HfNbGe2O8 (I-4m2)

HfNbGe2O8 was built from HfZrSi2O8 (I-4m2; itself made from HfSiO4 by substitution) by replacing Si by Ge, then replacing Zr by Nb.

Method
The geometry is from PBE (GPAW, 800 eV cutoff) under symmetry constraints. Values from the machine-learned potential MACE-MPA-0 and LDA (VASP) follow a separate relaxation.

Computing times, on virtual CPUs of a shared server
Method | k-points | One run
PBE (GPAW) | 7×7×7 | 2.8 min on 4 CPUs
LDA (VASP) | 7×7×7 | not given
r2SCAN (VASP) | 7×7×7 | not given
MACE-MPA-0 | n/a | under 1 s on 1 CPU
One run is the wall time to compute the 12-atom cell from scratch, at fixed geometry with those k-points, plus any analysis of its bands, orbitals and charges, which differs between methods.

The density of states is a broadened average over interpolated bands, and can be 20% or more from the value at the Fermi level itself. The orbitals' densities at the program's own Fermi level add up to more than the PBE density of states. Two such values in three are over 10% too low, and some by half.

Structure
The crystal is tetragonal (I-4m2). Its primitive cell in POSCAR format:
HfNbGe2O8
1.0
-3.3636 3.3636 3.1487
3.3636 -3.3636 3.1487
3.3636 3.3636 -3.1487
O Ge Nb Hf
8 2 1 1
Direct
0.1127 0.3 0.8126
0.0463 0.7297 0.6834
0.0463 0.3629 0.3166
0.4874 0.3 0.1874
0.7 0.5126 0.8126
0.6371 0.9537 0.6834
0.2703 0.9537 0.3166
0.7 0.8873 0.1874
0.25 0.75 0.5
0.5 0.5 0
0.75 0.25 0.5
0 0 0

Stability
At 0 K, MACE-MPA-0 finds no imaginary vibration at the zone centre.

Properties
Property | PBE | MACE-MPA-0 | LDA
Formation energy (eV/atom) | −2.187 | −2.462 | −2.584
Volume per atom (Å³) | 11.87 | 11.70 | 11.38
Bulk modulus (GPa) | n/a | 199 | n/a
Density of states within 0.4 eV of E_F (states/eV per atom) | 0.31 | n/a | 0.30

It has no band gap in PBE, and the states at the Fermi level are mainly Nb d.